Relaxed structures: InGa2PSb2

In InGa2PSb2, every Sb atom was replaced by As or Bi. Each began in the structure of InGa2PSb2, and the atoms and the lattice relaxed within its symmetry.

InGa2PBi2 (I-4m2), held on the lattice of InGa2PSb2, relaxed in PBEsol (VASP):
{"group": "I-4m2", "cell": {"a": 4.252, "c": 18.163}, "sites": [["Bi", "4f", 0, 0.5, 0.0989], ["Ga", "4e", 0, 0, 0.3143], ["In", "2a", 0, 0, 0], ["P", "2d", 0, 0.5, 0.75]]}

InGa2PBi2 (I-4m2), held on the lattice of InGa2PSb2, relaxed in LDA (CP2K):
{"group": "I-4m2", "cell": {"a": 4.219, "c": 18.013}, "sites": [["Bi", "4f", 0, 0.5, 0.0985], ["Ga", "4e", 0, 0, 0.3151], ["In", "2a", 0, 0, 0], ["P", "2d", 0, 0.5, 0.75]]}
